Trigonal Na2SnF6 from first principles

This crystal was modelled from Na2GeF6 (P321) by replacing Ge by Sn.

VASP relaxed the cell in PBEsol, with PBE PAW potentials (F, Na_pv, Sn_d), a 520 eV cutoff, Gaussian smearing of 0.02 eV. That geometry also served for the hybrid HSE06@PBE (GPAW). A copy was also relaxed with the machine-learned potential SevenNet-l3i5.

Computing times, on virtual CPUs of a shared server
Method | k-points | One run
PBEsol (VASP) | 3×3×4 | not given
HSE06@PBE (GPAW) | 2×2×2 | 3.8 min on 6 CPUs
SevenNet-l3i5 | n/a | 1.8 s on 1 CPU
One run is the wall time to compute the 27-atom cell from scratch, at fixed geometry with those k-points, plus any analysis of its bands, orbitals and charges, which differs between methods.

data_Na2SnF6
_symmetry_space_group_name_H-M 'P321'
_symmetry_Int_Tables_number 150
_cell_length_a 9.449
_cell_length_b 9.449
_cell_length_c 5.171
_cell_angle_alpha 90
_cell_angle_beta 90
_cell_angle_gamma 120
loop_
_atom_site_label
_atom_site_fract_x
_atom_site_fract_y
_atom_site_fract_z
F1 0.2002 0.0877 0.284
F2 0.5876 0.1339 0.2172
F3 0.2227 0.4658 0.216
Na1 0 0.3714 0.5
Na2 0 0.7066 0
Sn1 0.6667 0.3333 0.0004
Sn2 0 0 0.5

Na has 6 F at 2.24 to 2.43 Å; Sn has 6 F at 1.99 Å.

At 0 K, SevenNet-l3i5 finds no imaginary vibration in a supercell of 54 atoms.

Property | Method and value
Band gap (eV) | PBEsol gives 5.29, HSE06@PBE gives 7.68
Formation energy (eV/atom) | PBEsol gives −2.706, SevenNet-l3i5 gives −2.747
Volume per atom (Å³) | PBEsol gives 14.81, SevenNet-l3i5 gives 15.47
Bulk modulus (GPa) | SevenNet-l3i5 gives 27
Harmonic-mean electron mass (m_e) | PBEsol gives 0.727

In PBEsol the gap is nearly direct; the valence edge is mainly F p; the conduction edge is mainly Sn s and F p.